Crystal record: Cu2AlInBr8 (C2)

Cu2AlInBr8 was derived from CuGaBr4 (I-4) by replacing Ga by In, then making a 1 + 1 superlattice of In and Al (110) planes.

VASP relaxed the cell in HSE06, with PBE PAW potentials (Al, Cu, Br, In_d), a 500 eV cutoff, Gaussian smearing of 0.02 eV, 25% exact exchange screened at 0.2 1/Å, and energies, forces and stresses corrected to twice the k-points along each axis by r2SCAN's change. A copy was also relaxed with r2SCAN (VASP).

Computing times, on virtual CPUs of a shared AMD EPYC server
Method | k-points | One run
HSE06 (VASP) | 2×2×2 | 5.7 min on 8 CPUs
r2SCAN (VASP) | 4×4×3 | 5.9 min on 6 CPUs
revTPSS (VASP) | 4×4×3 | 6.7 min on 4 CPUs
DSH (VASP) | 2×2×2 | 3.6 min on 8 CPUs
G0W0@r2SCAN (VASP) | 2×2×1 | 6.6 min on 16 CPUs
evGW0@r2SCAN (VASP) | 2×2×1 | 48 min on 16 CPUs
One run is the wall time to compute the 12-atom cell from scratch, at fixed geometry with those k-points, plus any analysis of its bands, orbitals and charges, which differs between methods. One run of DSH (VASP) leaves out the run for its permittivity. Semilocal runs correct the energies, forces and stresses of HSE06 (VASP) for a coarse k-mesh, and a single run's time leaves them out.

The formation energy's elemental references include the Br2 molecule. The HSE06 k-mesh is coarse, which can put its gap about 0.1 eV off.

Property | Method and value
Band gap (eV) | HSE06 gives 3.14, r2SCAN gives 1.68
Formation energy (eV/atom) | HSE06 gives −0.980, r2SCAN gives −1.010
Volume per atom (Å³) | HSE06 gives 33.65, r2SCAN gives 30.72

In HSE06 the gap is direct in this ordered cell; the valence edge is mainly Cu d and Br p; the conduction edge is mainly In s and Br p. The self-consistent evGW0@r2SCAN in the program VASP gives a band gap of 3.49 eV. The hybrid DSH in the program VASP disagrees on the band gap, giving 5.08 eV.

At 0 K, the machine-learned potential PET-OMAD-S finds no imaginary vibration in a supercell of 48 atoms.

The crystal is monoclinic (C2). Its primitive cell in extended XYZ format, in Å:
12
Lattice="6.8901 0.3285 0.0059 -1.772 6.6664 0.0059 0.007 0.0096 8.682" pbc="T T T"
Cu 0.052 0.061 0.073
Cu 2.52 3.435 4.274
Al 1.722 6.799 2.179
In 5.966 3.701 6.52
Br 0.215 2.583 4.397
Br 2.848 6.11 0.274
Br 3.575 2.449 2.246
Br -0.828 5.899 6.606
Br 0.172 2.525 8.632
Br 2.719 5.934 4.085
Br -0.462 6.02 2.107
Br 3.586 2.844 6.429